Relaxed structures: Ti3Ir2CuGaAl2

One point defect at a time was put into Ti3Ir2CuGaAl2: Ga-on-Al antisite; Ti-on-Ir antisite; Ga-on-Ir antisite. The perfect cell has 27 atoms. Its lattice was held, and the atoms relaxed.

A neutral Ga-on-Al antisite in Ti3Ir2CuGaAl2 (Amm2), 27-atom cell, relaxed in r2SCAN:
27
Lattice="0 6.2031 -3.5928 0 -6.2031 -3.5928 -8.9624 0 0" pbc="T T T"
Ga -7.469 -0.014 -4.792
Ga -4.49 -0.001 -4.775
Ga -1.485 -0.001 -4.775
Ti -8.961 -2.382 -4.196
Ti -5.976 -2.382 -4.196
Ti -2.987 -2.373 -4.189
Ti -8.957 2.368 -4.178
Ti -5.98 2.368 -4.178
Ti -2.987 2.378 -4.188
Ti -2.987 -6.199 -3.59
Ir -7.469 -4.102 -2.779
Ir -4.484 -4.1 -2.801
Ir -1.491 -4.1 -2.801
Cu -8.94 0 -2.797
Cu -5.998 0 -2.797
Cu -2.987 -0.002 -2.804
Ir -7.469 4.122 -2.824
Ir -4.484 4.101 -2.809
Ir -1.491 4.101 -2.809
Al -7.469 -1.713 -1.798
Al -4.488 -1.686 -1.795
Al -1.487 -1.686 -1.795
Ga -7.469 1.704 -1.785
Al -4.47 1.69 -1.792
Al -1.505 1.69 -1.792
Ti -8.958 0.008 -0.01
Ti -5.98 0.008 -0.01

A neutral Ga-on-Al antisite in Ti3Ir2CuGaAl2 (Amm2), 27-atom cell, relaxed in PBEsol:
27
Lattice="0 6.1909 -3.5827 0 -6.1909 -3.5827 -8.875 0 0" pbc="T T T"
Ga -7.396 -0.013 -4.788
Ga -4.446 -0.002 -4.771
Ga -1.47 -0.002 -4.771
Ti -8.873 -2.368 -4.182
Ti -5.918 -2.368 -4.182
Ti -2.958 -2.357 -4.175
Ti -8.869 2.353 -4.163
Ti -5.922 2.353 -4.163
Ti -2.958 2.361 -4.173
Ti -2.958 -6.186 -3.581
Ir -7.396 -4.096 -2.773
Ir -4.44 -4.094 -2.793
Ir -1.477 -4.094 -2.793
Cu -8.852 0 -2.789
Cu -5.94 0 -2.789
Cu -2.958 0 -2.794
Ir -7.396 4.114 -2.815
Ir -4.439 4.096 -2.802
Ir -1.477 4.096 -2.802
Al -7.396 -1.718 -1.789
Al -4.444 -1.693 -1.787
Al -1.473 -1.693 -1.787
Ga -7.396 1.709 -1.778
Al -4.431 1.698 -1.784
Al -1.486 1.698 -1.784
Ti -8.869 0.009 -0.012
Ti -5.922 0.009 -0.012

A neutral Ga-on-Al antisite in Ti3Ir2CuGaAl2 (Amm2), 27-atom cell, relaxed in r2SCAN+SOC:
27
Lattice="0 6.2024 -3.5928 0 -6.2024 -3.5928 -8.9596 0 0" pbc="T T T"
Ga -7.466 -0.014 -4.793
Ga -4.489 -0.001 -4.776
Ga -1.484 -0.001 -4.776
Ti -8.958 -2.381 -4.195
Ti -5.974 -2.381 -4.195
Ti -2.987 -2.371 -4.189
Ti -8.955 2.367 -4.177
Ti -5.978 2.367 -4.177
Ti -2.987 2.376 -4.188
Ti -2.987 -6.198 -3.591
Ir -7.466 -4.102 -2.78
Ir -4.483 -4.101 -2.802
Ir -1.49 -4.101 -2.802
Cu -8.937 0 -2.797
Cu -5.996 0 -2.797
Cu -2.987 -0.002 -2.804
Ir -7.466 4.122 -2.823
Ir -4.482 4.102 -2.809
Ir -1.491 4.102 -2.809
Al -7.466 -1.714 -1.797
Al -4.486 -1.688 -1.795
Al -1.487 -1.688 -1.795
Ga -7.466 1.705 -1.785
Al -4.469 1.691 -1.792
Al -1.504 1.691 -1.792
Ti -8.955 0.008 -0.011
Ti -5.978 0.008 -0.011

A neutral Ti-on-Ir antisite in Ti3Ir2CuGaAl2 (Amm2), 27-atom cell, relaxed in r2SCAN:
27
Lattice="0 6.2031 -3.5928 0 -6.2031 -3.5928 -8.9624 0 0" pbc="T T T"
Ti -5.967 -0.006 -7.179
Ti -0.008 -0.006 -7.179
Ga -4.463 0.011 -4.796
Ga -1.512 0.011 -4.796
Ga -7.469 0.018 -4.749
Ti -5.97 -2.36 -4.187
Ti -2.987 -2.363 -4.184
Ti -0.005 -2.36 -4.187
Ti -5.963 2.375 -4.19
Ti -2.987 2.364 -4.168
Ti -0.012 2.375 -4.19
Ti -7.469 -4.124 -2.81
Ir -4.455 -4.105 -2.807
Ir -1.52 -4.105 -2.807
Cu -5.893 0 -2.808
Cu -2.987 0.001 -2.781
Cu -0.082 0 -2.808
Ir -7.469 4.1 -2.799
Ir -4.485 4.1 -2.81
Ir -1.49 4.1 -2.81
Al -4.486 -1.722 -1.794
Al -1.489 -1.722 -1.794
Al -7.469 -1.643 -1.817
Al -7.469 1.642 -1.837
Al -4.493 1.711 -1.769
Al -1.482 1.711 -1.769
Ti -2.987 0.001 -0.007

A neutral Ti-on-Ir antisite in Ti3Ir2CuGaAl2 (Amm2), 27-atom cell, relaxed in PBEsol:
27
Lattice="0 6.1909 -3.5827 0 -6.1909 -3.5827 -8.875 0 0" pbc="T T T"
Ti -5.904 0 -7.16
Ti -0.012 0 -7.16
Ga -4.419 0.009 -4.793
Ga -1.497 0.009 -4.793
Ga -7.396 0.013 -4.744
Ti -5.905 -2.351 -4.169
Ti -0.011 -2.351 -4.169
Ti -2.958 -2.348 -4.17
Ti -2.958 2.35 -4.155
Ti -5.9 2.357 -4.182
Ti -0.017 2.357 -4.182
Ti -7.396 -4.114 -2.802
Ir -4.41 -4.096 -2.798
Ir -1.507 -4.096 -2.798
Cu -5.834 -0.001 -2.8
Cu -2.958 0 -2.775
Cu -0.083 -0.001 -2.8
Ir -7.396 4.09 -2.789
Ir -4.443 4.094 -2.801
Ir -1.473 4.094 -2.801
Al -4.441 -1.724 -1.783
Al -1.476 -1.724 -1.783
Al -7.396 -1.645 -1.804
Al -7.396 1.646 -1.832
Al -4.446 1.716 -1.764
Al -1.47 1.716 -1.764
Ti -2.958 0.001 -0.013

A neutral Ti-on-Ir antisite in Ti3Ir2CuGaAl2 (Amm2), 27-atom cell, relaxed in r2SCAN+SOC:
27
Lattice="0 6.2024 -3.5928 0 -6.2024 -3.5928 -8.9596 0 0" pbc="T T T"
Ga -4.462 0.011 -4.797
Ga -1.511 0.011 -4.797
Ga -7.466 0.018 -4.748
Ti -5.968 -2.359 -4.187
Ti -2.987 -2.362 -4.183
Ti -0.005 -2.359 -4.187
Ti -5.961 2.373 -4.189
Ti -2.987 2.363 -4.168
Ti -0.012 2.373 -4.189
Ti -5.964 6.196 -3.589
Ti -0.009 6.196 -3.589
Ti -7.466 -4.124 -2.809
Ir -4.453 -4.106 -2.807
Ir -1.52 -4.106 -2.807
Cu -5.889 0 -2.807
Cu -2.987 0.001 -2.781
Cu -0.084 0 -2.807
Ir -7.466 4.101 -2.799
Ir -4.484 4.101 -2.81
Ir -1.489 4.101 -2.81
Al -4.485 -1.723 -1.794
Al -1.488 -1.723 -1.794
Al -7.466 -1.643 -1.817
Al -7.466 1.642 -1.837
Al -4.491 1.712 -1.769
Al -1.482 1.712 -1.769
Ti -2.987 0 -0.009

A neutral Ga-on-Ir antisite in Ti3Ir2CuGaAl2 (Amm2), 27-atom cell, relaxed in r2SCAN:
27
Lattice="0 6.2031 -3.5928 0 -6.2031 -3.5928 -8.9624 0 0" pbc="T T T"
Ga -4.477 0.016 -4.797
Ga -1.498 0.016 -4.797
Ga -7.469 -0.008 -4.733
Ti -5.956 -2.364 -4.197
Ti -0.019 -2.364 -4.197
Ti -2.987 -2.342 -4.201
Ti -5.959 2.373 -4.18
Ti -2.987 2.366 -4.156
Ti -0.016 2.373 -4.18
Ti -5.957 6.194 -3.595
Ti -0.018 6.194 -3.595
Ga -7.469 -4.105 -2.811
Ir -4.454 -4.1 -2.807
Ir -1.52 -4.1 -2.807
Cu -5.915 -0.003 -2.799
Cu -2.987 -0.001 -2.797
Cu -0.059 -0.003 -2.799
Ir -7.469 4.101 -2.802
Ir -4.484 4.103 -2.805
Ir -1.491 4.103 -2.805
Al -4.477 -1.716 -1.793
Al -1.498 -1.716 -1.793
Al -7.469 -1.648 -1.804
Al -7.469 1.656 -1.825
Al -4.478 1.703 -1.774
Al -1.497 1.703 -1.774
Ti -2.987 -0.023 -0.025

A neutral Ga-on-Ir antisite in Ti3Ir2CuGaAl2 (Amm2), 27-atom cell, relaxed in PBEsol:
27
Lattice="0 6.1909 -3.5827 0 -6.1909 -3.5827 -8.875 0 0" pbc="T T T"
Ga -4.433 0.016 -4.793
Ga -1.483 0.016 -4.793
Ga -7.396 -0.009 -4.733
Ti -5.893 -2.348 -4.182
Ti -2.958 -2.323 -4.187
Ti -0.024 -2.348 -4.182
Ti -5.896 2.356 -4.167
Ti -0.021 2.356 -4.167
Ti -2.958 2.349 -4.14
Ti -5.895 6.182 -3.586
Ti -0.021 6.182 -3.586
Ga -7.396 -4.097 -2.805
Ir -4.41 -4.094 -2.799
Ir -1.507 -4.094 -2.799
Cu -5.862 -0.003 -2.79
Cu -2.958 0 -2.788
Cu -0.055 -0.003 -2.79
Ir -7.396 4.094 -2.794
Ir -4.442 4.096 -2.798
Ir -1.475 4.096 -2.798
Al -7.396 -1.656 -1.793
Al -4.434 -1.721 -1.785
Al -1.482 -1.721 -1.785
Al -7.396 1.664 -1.816
Al -4.435 1.708 -1.766
Al -1.481 1.708 -1.766
Ti -2.958 -0.025 -0.027

A neutral Ga-on-Ir antisite in Ti3Ir2CuGaAl2 (Amm2), 27-atom cell, relaxed in r2SCAN+SOC:
27
Lattice="0 6.2024 -3.5928 0 -6.2024 -3.5928 -8.9596 0 0" pbc="T T T"
Ga -4.475 0.017 -4.799
Ga -1.498 0.017 -4.799
Ga -7.466 -0.008 -4.733
Ti -5.954 -2.362 -4.197
Ti -0.019 -2.362 -4.197
Ti -2.987 -2.341 -4.202
Ti -5.956 2.372 -4.179
Ti -2.987 2.367 -4.154
Ti -0.017 2.372 -4.179
Ti -5.955 6.193 -3.596
Ti -0.018 6.193 -3.596
Ga -7.466 -4.105 -2.811
Ir -4.452 -4.101 -2.807
Ir -1.521 -4.101 -2.807
Cu -5.912 -0.003 -2.799
Cu -2.987 -0.001 -2.797
Cu -0.061 -0.003 -2.799
Ir -7.466 4.101 -2.802
Ir -4.484 4.103 -2.805
Ir -1.489 4.103 -2.805
Al -4.476 -1.719 -1.793
Al -1.497 -1.719 -1.793
Al -7.466 -1.648 -1.805
Al -7.466 1.656 -1.825
Al -4.477 1.704 -1.773
Al -1.496 1.704 -1.773
Ti -2.987 -0.026 -0.027
